Computed properties of CdZn3O4 (C2/m)

CdZn3O4 was modelled from MgZn3O4 (C2/m; itself made from ZnO by substitution) by replacing Mg by Cd.

LDA: plane-wave DFT, gave the structure
SevenNet-l3i5: machine-learned potential, relaxed for itself

Computing times, on virtual CPUs of a shared Intel Xeon (Granite Rapids) server
Method | k-points | One run
LDA | 12×12×7 | 2 min on 1 CPU
SevenNet-l3i5 | n/a | under 1 s on 1 CPU
One run is the wall time to compute the 8-atom cell from scratch, at fixed geometry with those k-points, plus any analysis of its bands, orbitals and charges, which differs between methods.

Monoclinic, C2/m (No. 12), with a = 10.128 Å, b = 3.036 Å, c = 5.350 Å, β = 99.9°
O 4i (0.1372, 0, 0.358), 4i (0.3734, 0, 0.112)
Cd 2d (0, 1/2, 1/2)
Zn 2a (0, 0, 0), 4i (0.7503, 0, 0.244)

Zn has 6 O at 2.06 to 2.23 Å; Cd has 6 O at 2.25 to 2.28 Å.

At 0 K, LDA finds no imaginary vibration at the zone centre, though SevenNet-l3i5 finds it unstable, with imaginary vibration in a supercell of 64 atoms (down to 70i cm⁻¹).

Property | LDA | SevenNet-l3i5
Band gap (eV) | 0.51 | n/a
Formation energy (eV/atom) | −1.448 | −1.192
Volume per atom (Å³) | 10.13 | 11.09
Bulk modulus (GPa) | n/a | 140
Highest TO phonon at Γ (cm⁻¹) | 519 | 474

In LDA the gap is direct; the valence edge is mainly O p and Zn d; the conduction edge is mainly Zn s and O s.